Relaxed structures: VRh

In VRh, every V atom was replaced by Nb or Mo. Each began in the structure of VRh, and the atoms and the lattice relaxed within its symmetry.

VRh (Cmmm), relaxed in r2SCAN+D3(BJ) (our DFT code):
{"group": "Cmmm", "cell": {"a": 5.703, "b": 6.659, "c": 2.777}, "sites": [["Rh", "4j", 0, 0.2841, 0.5], ["V", "4g", 0.2036, 0, 0]]}

VRh (Cmmm), relaxed in TM (VASP):
{"group": "Cmmm", "cell": {"a": 5.771, "b": 6.677, "c": 2.781}, "sites": [["Rh", "4j", 0, 0.2846, 0.5], ["V", "4g", 0.2059, 0, 0]]}

NbRh (Cmmm), unstable to distortion according to a learned potential, relaxed in r2SCAN+D3(BJ) (our DFT code):
{"group": "Cmmm", "cell": {"a": 6.414, "b": 6.785, "c": 2.848}, "sites": [["Nb", "4g", 0.2119, 0, 0], ["Rh", "4j", 0, 0.2924, 0.5]]}

NbRh (Cmmm), unstable to distortion according to a learned potential, relaxed in TM (VASP):
{"group": "Cmmm", "cell": {"a": 6.469, "b": 6.764, "c": 2.857}, "sites": [["Nb", "4g", 0.2117, 0, 0], ["Rh", "4j", 0, 0.2925, 0.5]]}

NbRh (Cmmm), unstable to distortion according to a learned potential, relaxed in HSE06 (our DFT code):
{"group": "Cmmm", "cell": {"a": 6.347, "b": 6.857, "c": 2.847}, "sites": [["Nb", "4g", 0.2119, 0, 0], ["Rh", "4j", 0, 0.2923, 0.5]]}

MoRh (Cmmm), unstable to distortion according to a learned potential, relaxed in r2SCAN+D3(BJ) (our DFT code):
{"group": "Cmmm", "cell": {"a": 6.379, "b": 6.587, "c": 2.759}, "sites": [["Mo", "4g", 0.1961, 0, 0], ["Rh", "4j", 0, 0.2988, 0.5]]}

MoRh (Cmmm), unstable to distortion according to a learned potential, relaxed in TM (VASP):
{"group": "Cmmm", "cell": {"a": 6.446, "b": 6.566, "c": 2.771}, "sites": [["Mo", "4g", 0.1969, 0, 0], ["Rh", "4j", 0, 0.2983, 0.5]]}

MoRh (Cmmm), unstable to distortion according to a learned potential, relaxed in HSE06 (our DFT code):
{"group": "Cmmm", "cell": {"a": 6.349, "b": 6.624, "c": 2.744}, "sites": [["Mo", "4g", 0.195, 0, 0], ["Rh", "4j", 0, 0.2989, 0.5]]}

MoRh (Cmmm), held on the lattice of VRh, relaxed in r2SCAN (our DFT code):
{"group": "Cmmm", "cell": {"a": 5.729, "b": 6.693, "c": 2.791}, "sites": [["Mo", "4g", 0.2051, 0, 0], ["Rh", "4j", 0, 0.2939, 0.5]]}

MoRh (Cmmm), held on the lattice of VRh, relaxed in PBEsol (our DFT code):
{"group": "Cmmm", "cell": {"a": 5.766, "b": 6.617, "c": 2.757}, "sites": [["Mo", "4g", 0.2041, 0, 0], ["Rh", "4j", 0, 0.2948, 0.5]]}

MoRh (Cmmm), held on the lattice of VRh, relaxed in r2SCAN+D3(BJ) (our DFT code):
{"group": "Cmmm", "cell": {"a": 5.703, "b": 6.659, "c": 2.776}, "sites": [["Mo", "4g", 0.2052, 0, 0], ["Rh", "4j", 0, 0.2937, 0.5]]}

MoRh (Cmmm), held on the lattice of VRh, relaxed in TM (VASP):
{"group": "Cmmm", "cell": {"a": 5.768, "b": 6.68, "c": 2.781}, "sites": [["Mo", "4g", 0.2051, 0, 0], ["Rh", "4j", 0, 0.2934, 0.5]]}

MoRh (Cmmm), held on the lattice of VRh, relaxed in HSE06 (our DFT code):
{"group": "Cmmm", "cell": {"a": 5.639, "b": 6.669, "c": 2.813}, "sites": [["Mo", "4g", 0.2058, 0, 0], ["Rh", "4j", 0, 0.2931, 0.5]]}
